Relaxed structures: CuO

Biaxial strain was applied to CuO in the (110) plane. Positive strain is tensile. The atoms and the rest of the lattice relaxed, so that the only stress is the imposed one.

CuO (P42/mmc), relaxed in optB86b-vdW (VASP):
{"group": "P4_2/mmc", "cell": {"a": 2.914, "c": 5.154}, "sites": [["Cu", "2c", 0, 0.5, 0], ["O", "2e", 0, 0, 0.25]]}

CuO (P42/mmc), relaxed in r2SCAN-L (VASP):
{"group": "P4_2/mmc", "cell": {"a": 2.919, "c": 5.147}, "sites": [["Cu", "2c", 0, 0.5, 0], ["O", "2e", 0, 0, 0.25]]}

CuO (P42/mmc), +0.75% biaxial strain in the (110) plane, relaxed in r2SCAN (VASP):
{"group": "Cccm", "cell": {"a": 4.043, "b": 4.13, "c": 5.174}, "sites": [["Cu", "4f", 0.25, 0.25, 0.5], ["O", "4a", 0, 0, 0.25]]}

CuO (P42/mmc), +0.75% biaxial strain in the (110) plane, relaxed in PBEsol (GPAW):
{"group": "Cccm", "cell": {"a": 4.051, "b": 4.139, "c": 5.164}, "sites": [["Cu", "4f", 0.25, 0.25, 0.5], ["O", "4a", 0, 0, 0.25]]}

CuO (P42/mmc), +0.75% biaxial strain in the (110) plane, relaxed in optB86b-vdW (VASP):
{"group": "Cccm", "cell": {"a": 4.064, "b": 4.152, "c": 5.192}, "sites": [["Cu", "4f", 0.25, 0.25, 0.5], ["O", "4a", 0, 0, 0.25]]}

CuO (P42/mmc), +0.75% biaxial strain in the (110) plane, relaxed in r2SCAN-L (VASP):
{"group": "Cccm", "cell": {"a": 4.072, "b": 4.159, "c": 5.185}, "sites": [["Cu", "4f", 0.25, 0.25, 0.5], ["O", "4a", 0, 0, 0.25]]}

CuO (P42/mmc), +1.5% biaxial strain in the (110) plane, relaxed in r2SCAN (VASP):
{"group": "Cccm", "cell": {"a": 3.986, "b": 4.16, "c": 5.213}, "sites": [["Cu", "4f", 0.25, 0.25, 0.5], ["O", "4a", 0, 0, 0.25]]}

CuO (P42/mmc), +1.5% biaxial strain in the (110) plane, relaxed in PBEsol (GPAW):
{"group": "Cccm", "cell": {"a": 3.993, "b": 4.17, "c": 5.202}, "sites": [["Cu", "4f", 0.25, 0.25, 0.5], ["O", "4a", 0, 0, 0.25]]}

CuO (P42/mmc), +1.5% biaxial strain in the (110) plane, relaxed in optB86b-vdW (VASP):
{"group": "Cccm", "cell": {"a": 4.007, "b": 4.182, "c": 5.231}, "sites": [["Cu", "4f", 0.25, 0.25, 0.5], ["O", "4a", 0, 0, 0.25]]}

CuO (P42/mmc), +1.5% biaxial strain in the (110) plane, relaxed in r2SCAN-L (VASP):
{"group": "Cccm", "cell": {"a": 4.006, "b": 4.19, "c": 5.224}, "sites": [["Cu", "4f", 0.25, 0.25, 0.5], ["O", "4a", 0, 0, 0.25]]}

CuO (P42/mmc), +2.25% biaxial strain in the (110) plane, relaxed in r2SCAN (VASP):
{"group": "Cccm", "cell": {"a": 3.929, "b": 4.191, "c": 5.251}, "sites": [["Cu", "4f", 0.25, 0.25, 0.5], ["O", "4a", 0, 0, 0.25]]}

CuO (P42/mmc), +2.25% biaxial strain in the (110) plane, relaxed in PBEsol (GPAW):
{"group": "Cccm", "cell": {"a": 3.935, "b": 4.201, "c": 5.24}, "sites": [["Cu", "4f", 0.25, 0.25, 0.5], ["O", "4a", 0, 0, 0.25]]}

CuO (P42/mmc), +2.25% biaxial strain in the (110) plane, relaxed in optB86b-vdW (VASP):
{"group": "Cccm", "cell": {"a": 3.949, "b": 4.213, "c": 5.269}, "sites": [["Cu", "4f", 0.25, 0.25, 0.5], ["O", "4a", 0, 0, 0.25]]}

CuO (P42/mmc), +2.25% biaxial strain in the (110) plane, relaxed in r2SCAN-L (VASP):
{"group": "Cccm", "cell": {"a": 3.947, "b": 4.221, "c": 5.262}, "sites": [["Cu", "4f", 0.25, 0.25, 0.5], ["O", "4a", 0, 0, 0.25]]}

CuO (P42/mmc), +2.25% biaxial strain in the (110) plane, other dimensions held, relaxed in r2SCAN (VASP):
{"group": "Cccm", "cell": {"a": 4.099, "b": 4.191, "c": 5.251}, "sites": [["Cu", "4f", 0.25, 0.25, 0.5], ["O", "4a", 0, 0, 0.25]]}

CuO (P42/mmc), +2.25% biaxial strain in the (110) plane, other dimensions held, relaxed in PBEsol (GPAW):
{"group": "Cccm", "cell": {"a": 4.109, "b": 4.201, "c": 5.24}, "sites": [["Cu", "4f", 0.25, 0.25, 0.5], ["O", "4a", 0, 0, 0.25]]}

CuO (P42/mmc), +2.25% biaxial strain in the (110) plane, other dimensions held, relaxed in optB86b-vdW (VASP):
{"group": "Cccm", "cell": {"a": 4.121, "b": 4.213, "c": 5.269}, "sites": [["Cu", "4f", 0.25, 0.25, 0.5], ["O", "4a", 0, 0, 0.25]]}

CuO (P42/mmc), +2.25% biaxial strain in the (110) plane, other dimensions held, relaxed in r2SCAN-L (VASP):
{"group": "Cccm", "cell": {"a": 4.128, "b": 4.221, "c": 5.262}, "sites": [["Cu", "4f", 0.25, 0.25, 0.5], ["O", "4a", 0, 0, 0.25]]}
